LaY3Rh4 (Cm)

LaY3Rh4 was built from LaRh (Cmcm) by replacing 75% of the La by Y in an ordered pattern.

Method
The DFT code relaxed the cell in r2SCAN, with the DFT code's soft PAW datasets, plane waves to 500 eV, Gaussian smearing of 0.1 eV. A copy was also relaxed with the hybrid HSE12+SOC, PBEsol and the machine-learned potential MACE-MPA-0.

Computing times, on virtual CPUs of a shared AMD EPYC server
Method | k-points | One run
r2SCAN | 7×7×7 | 2.5 min on 1 CPU
PBEsol | 7×7×7 | 97 s on 1 CPU
HSE12+SOC | 6×6×6 | 7.9 min on 16 CPUs
MACE-MPA-0 | n/a | under 1 s on 1 CPU
One run is the wall time to compute the 8-atom cell from scratch, at fixed geometry with those k-points, plus any analysis of its bands, orbitals and charges, which differs between methods.

HSE12+SOC tends to make a metal's bands too wide and its moments too large, so a GGA is often nearer to measurement. HSE12 is a refit of the screened hybrid HSE06, with more exact exchange. The density of states is a broadened average over interpolated bands, and can be 20% or more from the value at the Fermi level itself.

Properties
Property | r2SCAN | HSE12+SOC | PBEsol | MACE-MPA-0
Formation energy (eV/atom) | −0.805 | n/a | −0.713 | −0.775
Volume per atom (Å³) | 21.65 | 21.46 | 20.94 | 22.22
Bulk modulus (GPa) | n/a | n/a | 99 | 88
Density of states within 0.4 eV of E_F (states/eV per atom) | 0.41 | 0.27 | 0.45 | n/a
Shear modulus (GPa) | n/a | n/a | 28 | 26
Debye temperature from elasticity (K) | n/a | n/a | 226 | 221

It has no band gap in r2SCAN, and the states at the Fermi level are mainly Rh d and Y d. It has none in HSE12+SOC either.

Stability
At 0 K, r2SCAN finds no imaginary vibration at the zone centre. Its r2SCAN energy of mixing from LaRh and YRh in the Cmcm structure is +8 meV/atom.

Structure
The crystal is monoclinic (Cm). Its primitive cell in extended XYZ format, in Å:
8
Lattice="3.8544 -0.001 4.1692 -3.8544 0.001 4.1692 1.9287 -5.3903 0" pbc="T T T"
Rh 1.926 -0.903 3.152
Rh -1.928 -0.902 3.102
Rh -0.041 -4.49 5.211
Rh 3.9 -4.418 5.211
Y 1.93 -3.881 3.137
Y 1.93 -3.881 7.286
Y 0.009 -1.526 1.042
La -0.011 -1.56 5.211